Relaxed structures: Sr2SiGeO6

In Sr2SiGeO6, a fraction x of the Ge atoms was replaced by Sn. Every composition used one cell of 20 atoms with 2 of these sites, and the atoms and the lattice relaxed.

Sr2SiGeO6 (P21), relaxed in r2SCAN:
{"group": "P2_1", "cell": {"a": 4.42, "b": 12.182, "c": 5.439, "beta": 90.31}, "sites": [["Ge", "2a", 0.0726, 0.5774, 0.1859], ["O", "2a", 0.0023, 0.6842, 0.3825], ["O", "2a", 0.0186, 0.5849, 0.8728], ["O", "2a", 0.0472, 0.9435, 0.7153], ["O", "2a", 0.4697, 0.5469, 0.2191], ["O", "2a", 0.4825, 0.9104, 0.3999], ["O", "2a", 0.4955, 0.3234, 0.1281], ["Si", "2a", 0.4184, 0.9214, 0.6887], ["Sr", "2a", 0.0345, 0.366, 0.8139], ["Sr", "2a", 0.4692, 0.1419, 0.3288]]}

Sr2SiGeO6 (P21), relaxed in r2SCAN+rVV10:
{"group": "P2_1", "cell": {"a": 4.393, "b": 12.098, "c": 5.411, "beta": 90.25}, "sites": [["Ge", "2a", 0.0754, 0.5779, 0.1867], ["O", "2a", 0.0067, 0.6847, 0.3864], ["O", "2a", 0.0191, 0.5852, 0.8725], ["O", "2a", 0.0411, 0.9427, 0.713], ["O", "2a", 0.4759, 0.5477, 0.2162], ["O", "2a", 0.4829, 0.9102, 0.4002], ["O", "2a", 0.4993, 0.823, 0.8763], ["Si", "2a", 0.4152, 0.921, 0.6898], ["Sr", "2a", 0.0331, 0.3659, 0.8146], ["Sr", "2a", 0.4695, 0.1418, 0.3286]]}

Sr4SnSi2GeO12 (P1), relaxed in PBEsol:
20
Lattice="4.2051 -0.0182 0.0048 -0.0207 5.5652 0.0252 0.0127 0.0564 12.6641" pbc="T T T"
O 1.137 4.058 0.923
Si 2.803 4.002 1.179
Sr 0.959 1.203 1.732
O 3.105 2.551 1.794
O 3.116 5.213 2.199
O 1.051 2.058 4.04
Sr 3.237 3.559 4.201
O 1.101 4.778 5.225
Ge 1.298 0.936 5.326
O 3.059 1.237 5.733
O 0.906 1.451 7.024
Si 3.461 1.536 7.341
O 3.19 3.033 7.866
Sr 1.122 4.407 7.901
O 3.165 0.403 8.459
O 1.03 3.518 10.15
Sr 3.098 2.074 10.392
O 1.02 1.055 11.616
Sn 0.961 4.689 11.673
O 3.152 4.274 12.167

Sr4SnSi2GeO12 (P1), relaxed in r2SCAN+rVV10:
20
Lattice="4.2524 -0.021 0.0077 -0.0247 5.5482 0.0277 0.0216 0.0627 12.5318" pbc="T T T"
O 1.157 4.031 0.918
Si 2.808 3.991 1.166
Sr 0.962 1.21 1.711
O 3.139 2.545 1.75
O 3.139 5.192 2.177
O 1.077 2.071 4.016
Sr 3.29 3.566 4.189
O 1.122 4.779 5.163
Ge 1.351 0.94 5.271
O 3.094 1.199 5.681
O 0.912 1.451 6.946
Si 3.529 1.526 7.262
O 3.234 3.025 7.74
Sr 1.148 4.382 7.805
O 3.216 0.412 8.382
O 1.036 3.499 10.053
Sr 3.123 2.062 10.324
O 1.026 1.052 11.52
Sn 0.943 4.676 11.557
O 3.186 4.292 12.039

Sr2SnSiO6 (P21), relaxed in PBEsol:
{"group": "P2_1", "cell": {"a": 4.128, "b": 12.99, "c": 5.666, "beta": 90.37}, "sites": [["O", "2a", 0.0022, 0.6968, 0.3704], ["O", "2a", 0.0075, 0.5853, 0.8159], ["O", "2a", 0.0203, 0.9326, 0.7477], ["O", "2a", 0.4886, 0.8685, 0.4684], ["O", "2a", 0.4962, 0.8297, 0.9388], ["O", "2a", 0.499, 0.5413, 0.2274], ["Si", "2a", 0.4236, 0.9119, 0.7298], ["Sn", "2a", 0.0135, 0.5818, 0.1574], ["Sr", "2a", 0.0208, 0.3723, 0.7804], ["Sr", "2a", 0.4891, 0.1797, 0.3692]]}

Sr2SnSiO6 (P21), relaxed in r2SCAN+rVV10:
{"group": "P2_1", "cell": {"a": 4.159, "b": 12.874, "c": 5.655, "beta": 90.48}, "sites": [["O", "2a", 0.0046, 0.6962, 0.3723], ["O", "2a", 0.01, 0.5839, 0.8168], ["O", "2a", 0.0214, 0.9326, 0.745], ["O", "2a", 0.4883, 0.8707, 0.4701], ["O", "2a", 0.494, 0.8297, 0.9384], ["O", "2a", 0.4989, 0.0414, 0.7787], ["Si", "2a", 0.4178, 0.9122, 0.731], ["Sn", "2a", 0.019, 0.5817, 0.1577], ["Sr", "2a", 0.0227, 0.3737, 0.7773], ["Sr", "2a", 0.486, 0.1779, 0.368]]}
